Relaxed structures: Zr4Al2CN

A uniaxial stress strained Zr4Al2CN along [11-20]. Positive strain is tensile. The atoms and the rest of the lattice relaxed, so that the only stress is the imposed one.

Zr4Al2CN (P-3m1), -1.5% uniaxial strain along [11-20], relaxed in PBEsol (VASP):
{"group": "C2/m", "cell": {"a": 5.663, "b": 3.214, "c": 14.426, "beta": 90.01}, "sites": [["Al", "4i", 0.1628, 0.5, 0.2478], ["C", "2c", 0, 0, 0.5], ["N", "2a", 0, 0, 0], ["Zr", "4i", 0.1669, 0.5, 0.9134], ["Zr", "4i", 0.1672, 0.5, 0.5883]]}

Zr4Al2CN (P-3m1), -3% uniaxial strain along [11-20], relaxed in PBEsol (VASP):
{"group": "C2/m", "cell": {"a": 5.674, "b": 3.165, "c": 14.501, "beta": 90.01}, "sites": [["Al", "4i", 0.1587, 0.5, 0.2478], ["C", "2c", 0, 0, 0.5], ["N", "2a", 0, 0, 0], ["Zr", "4i", 0.1674, 0.5, 0.9132], ["Zr", "4i", 0.1679, 0.5, 0.5883]]}

Zr4Al2CN (P-3m1), -4.5% uniaxial strain along [11-20], relaxed in PBEsol (VASP):
{"group": "C2/m", "cell": {"a": 5.689, "b": 3.116, "c": 14.57, "beta": 90.02}, "sites": [["Al", "4i", 0.1543, 0.5, 0.2479], ["C", "2c", 0, 0, 0.5], ["N", "2a", 0, 0, 0], ["Zr", "4i", 0.1681, 0.5, 0.9131], ["Zr", "4i", 0.1686, 0.5, 0.5884]]}

Zr4Al2CN (P-3m1), -4.5% uniaxial strain along [11-20], other dimensions held, relaxed in PBEsol (VASP):
{"group": "C2/m", "cell": {"a": 5.652, "b": 3.116, "c": 14.355, "beta": 90.0}, "sites": [["Al", "4i", 0.1552, 0.5, 0.752], ["C", "2c", 0, 0, 0.5], ["N", "2a", 0, 0, 0], ["Zr", "4i", 0.1681, 0.5, 0.0876], ["Zr", "4i", 0.1685, 0.5, 0.4107]]}
